Relaxed structures: AlN

In AlN, a fraction x of the Al atoms was replaced by Sc. Every composition used one cell of 12 atoms with 6 of these sites, and the atoms and the lattice relaxed.

ScAl2N3 (Cmc21), relaxed in PBEsol (VASP):
{"group": "Cmc2_1", "cell": {"a": 9.839, "b": 5.66, "c": 4.952}, "sites": [["Al", "8b", 0.1712, 0.1646, 0.4962], ["N", "4a", 0, 0.3093, 0.414], ["N", "8b", 0.1809, 0.1515, 0.8778], ["Sc", "4a", 0, 0.3222, 0.9781]]}

ScAlN2 (Cm), relaxed in PBEsol (VASP):
{"group": "Cm", "cell": {"a": 5.935, "b": 10.248, "c": 4.66, "beta": 90.05}, "sites": [["Al", "2a", 0.3396, 0, 0.5156], ["Al", "4b", 0.4978, 0.1629, 0.0175], ["N", "2a", 0.021, 0, 0.5711], ["N", "2a", 0.3613, 0, 0.1065], ["N", "4b", 0.3225, 0.3217, 0.0742], ["N", "4b", 0.4865, 0.1546, 0.6075], ["Sc", "2a", 0.0116, 0, 0.0443], ["Sc", "4b", 0.3264, 0.329, 0.542]]}
